Relaxed structures: MnS

In MnS, one Mn atom in 16 was replaced by Cr, Fe or Cd. All runs used one cell of 32 atoms, in which the atoms and the lattice relaxed.

MnS (Fm-3m), spin-polarized, not the ground state, relaxed in PBEsol (Quantum ESPRESSO):
{"group": "Fm-3m", "cell": {"a": 4.949}, "sites": [["Mn", "4a", 0, 0, 0], ["S", "4b", 0, 0, 0.5]]}

Cr substituting for Mn in MnS (Fm-3m), 1 in 16, spin-polarized, not the ground state, relaxed in PBEsol (Quantum ESPRESSO):
{"group": "Im-3m", "cell": {"a": 9.909}, "sites": [["Cr", "2a", 0, 0, 0], ["Mn", "6b", 0, 0, 0.5], ["Mn", "24h", 0, 0.2504, 0.2504], ["S", "8c", 0.25, 0.25, 0.25], ["S", "12d", 0, 0.25, 0.5], ["S", "12e", 0, 0, 0.2452]]}

Fe substituting for Mn in MnS (Fm-3m), 1 in 16, spin-polarized, not the ground state, relaxed in PBEsol (Quantum ESPRESSO):
{"group": "Im-3m", "cell": {"a": 9.883}, "sites": [["Fe", "2a", 0, 0, 0], ["Mn", "6b", 0, 0, 0.5], ["Mn", "24h", 0, 0.249, 0.249], ["S", "8c", 0.25, 0.25, 0.25], ["S", "12d", 0, 0.25, 0.5], ["S", "12e", 0, 0, 0.2474]]}

Cd substituting for Mn in MnS (Fm-3m), 1 in 16, spin-polarized, not the ground state, relaxed in PBEsol (Quantum ESPRESSO):
{"group": "Im-3m", "cell": {"a": 9.997}, "sites": [["Cd", "2a", 0, 0, 0], ["Mn", "6b", 0, 0, 0.5], ["Mn", "24h", 0, 0.2522, 0.2522], ["S", "8c", 0.25, 0.25, 0.25], ["S", "12d", 0, 0.25, 0.5], ["S", "12e", 0, 0, 0.2596]]}
